Crystal record: Sc2Nb2BC (Cm)

The starting structure is that of Ti2C (Fd-3m), with Ti replaced by equal parts of Sc and Nb and half of the C replaced by B in one ordered arrangement.

VASP relaxed the cell in PBE, with PBE PAW potentials (B, C, Sc_sv, Nb_sv), a 520 eV cutoff, Gaussian smearing of 0.1 eV. A copy was also relaxed with the machine-learned potential PET-OMAD-S.

Computing times, on virtual CPUs of a shared server
Method | k-points | One run
PBE (VASP) | 6×6×6 | 3.2 min on 6 CPUs
PET-OMAD-S | n/a | under 1 s on 1 CPU
One run is the wall time to compute the 12-atom cell from scratch, at fixed geometry with those k-points, plus any analysis of its bands, orbitals and charges, which differs between methods.

The density of states is a broadened average over interpolated bands, and can be 20% or more from the value at the Fermi level itself. The formation energy's elemental references include diamond-cubic C.

{"space_group": "Cm (No. 8)", "abc_angstrom": [11.204, 6.513, 6.49], "angles": [90, 124.53, 90], "sites": [["B", "4b", 0.3683, 0.2496, 0.8682], ["C", "2a", 0.1243, 0, 0.8642], ["C", "2a", 0.1262, 0, 0.3898], ["Sc", "4b", 0.1237, 0.2386, 0.1291], ["Sc", "2a", 0.8803, 0, 0.1431], ["Sc", "2a", 0.3766, 0, 0.6091], ["Nb", "2a", 0.3604, 0, 0.0922], ["Nb", "4b", 0.1292, 0.2315, 0.6234], ["Nb", "2a", 0.8897, 0, 0.6601]]}

Property | Method and value
Formation energy (eV/atom) | PBE gives −0.356, PET-OMAD-S gives −0.337
Bulk modulus (GPa) | PET-OMAD-S gives 101
Density of states within 0.4 eV of E_F (states/eV per atom) | PBE gives 0.64

PBEsol in the program GPAW has no result, as it didn't converge within the allowed steps. r2SCAN in the program GPAW has no result, as it didn't converge within the allowed steps.

At 0 K, PET-OMAD-S finds no imaginary vibration at the zone centre.